V5Mo2 (R-3m)

V5Mo2 was modelled from Nb5Mo2 (R-3m) by replacing Nb by V.

The geometry is from r2SCAN (our DFT code, 500 eV cutoff) under symmetry constraints. Single-point runs followed with RPA@r2SCAN (VASP). Values from the hybrid HSE06 (our DFT code) and PBEsol (our DFT code) follow a separate relaxation.

Computing times, on virtual CPUs of a shared Intel Xeon server
Method | k-points | One run
r2SCAN (our DFT code) | 10×10×10 | 3 min on 1 CPU
PBEsol (our DFT code) | 10×10×10 | 1.7 min on 1 CPU
HSE06 (our DFT code) | 8×8×8 | 2.2 min on 6 CPUs
RPA@r2SCAN (VASP) | n/a | not given
One run is the wall time to compute the 7-atom cell from scratch, at fixed geometry with those k-points, plus any analysis of its bands, orbitals and charges, which differs between methods. The RPA's time for a cell covers about twenty starts of its program, on the primitive cell and several k-meshes, which count as one run.

The RPA's numerical error is about 5 meV per atom in a crystal with a clear gap and 15 in one without, or at times three times that, so it doesn't resolve smaller differences. HSE06 tends to make a metal's bands too wide and its moments too large, so a GGA is often nearer to measurement. The density of states is a broadened average over interpolated bands, and can be 20% or more from the value at the Fermi level itself.

The crystal is trigonal (R-3m). Its primitive cell in extended XYZ format, in Å:
7
Lattice="2.1563 3.7349 0 -2.1563 3.7349 0 0 -2.4899 6.0286" pbc="T T T"
V 0 0 0
V 0 0 2.627
V 0 4.98 3.402
V 0 2.49 1.732
V 0 2.49 4.297
Mo 0 0 5.128
Mo 0 4.98 0.9

Property | Method and value
Formation energy (eV/atom) | r2SCAN gives −0.088, HSE06 gives −0.094, PBEsol gives −0.085, RPA@r2SCAN gives −0.080
Volume per atom (Å³) | r2SCAN gives 13.87, HSE06 gives 13.67, PBEsol gives 13.56
Bulk modulus (GPa) | PBEsol gives 219
Density of states at E_F (states/eV per atom) | r2SCAN gives 1.19, HSE06 gives 0.87, PBEsol gives 1.22
Shear modulus (GPa) | PBEsol gives 49
Debye temperature from elasticity (K) | PBEsol gives 353
Highest phonon at Γ (cm⁻¹) | r2SCAN gives 287, PBEsol gives 289

It has no band gap in r2SCAN, and the states at the Fermi level are mainly V d. It has none in HSE06 either. The machine-learned potential PET-OMat-S disagrees on the shear modulus, giving 30 GPa.

At 0 K, r2SCAN finds no imaginary vibration at the zone centre.